Relaxed structures: In3AlPAs3

The amount of Mg in In3AlPAs3 was varied, by putting it in place of one In atom (next to 3 As and 1 P) in cells of 32 and 16 atoms. In each cell the atoms and the lattice relaxed.

In3AlPAs3 (R3m), relaxed in LDA (VASP):
{"group": "R3m", "cell": {"a": 4.162, "c": 40.787}, "sites": [["Al", "3a", 0, 0, 0.0622], ["As", "3a", 0, 0, 0.0025], ["As", "3a", 0, 0, 0.5003], ["As", "3a", 0, 0, 0.7464], ["In", "3a", 0, 0, 0.3128], ["In", "3a", 0, 0, 0.5642], ["In", "3a", 0, 0, 0.8106], ["P", "3a", 0, 0, 0.251]]}

Mg substituting for In (next to 3 As and 1 P) in In3AlPAs3 (R3m), 8.33% Mg, relaxed in LDA (VASP):
{"group": "R3m", "cell": {"a": 8.283, "c": 40.998}, "sites": [["Al", "3a", 0, 0, 0.9381], ["Al", "9b", 0.0011, 0.5006, 0.9385], ["As", "3a", 0, 0, 0.2536], ["As", "3a", 0, 0, 0.4991], ["As", "3a", 0, 0, 0.9977], ["As", "9b", 0.0003, 0.5001, 0.2535], ["As", "9b", 0.1674, 0.3348, 0.8327], ["As", "9b", 0.1719, 0.3437, 0.3308], ["In", "3a", 0, 0, 0.1903], ["In", "3a", 0, 0, 0.4352], ["In", "9b", 0.0014, 0.5007, 0.4356], ["In", "9b", 0.1668, 0.3336, 0.5231], ["In", "9b", 0.1698, 0.3395, 0.0197], ["Mg", "3a", 0, 0, 0.6896], ["P", "3a", 0, 0, 0.7497], ["P", "9b", 0.0006, 0.5003, 0.7483]]}

Mg substituting for In (next to 3 As and 1 P) in In3AlPAs3 (R3m), 16.7% Mg, relaxed in LDA (VASP):
16
Lattice="2.0617 -3.5709 0 -2.0617 -3.5709 0 0 -2.3806 -27.5443" pbc="T T T"
As 0 -2.381 -27.435
Al 0 -2.381 -24.996
As 0 -4.761 -24.263
In 0 -4.761 -21.639
As 0 -7.142 -20.649
In 0 -7.142 -18.015
P 0 -2.381 -17.187
Mg 0 -2.381 -14.681
As 0 -4.761 -13.61
Al 0 -4.761 -11.21
As 0 -7.142 -10.426
In 0 -7.142 -7.831
As 0 -2.381 -6.828
In 0 -2.381 -4.23
P 0 -4.761 -3.379
In 0 -4.761 -0.862
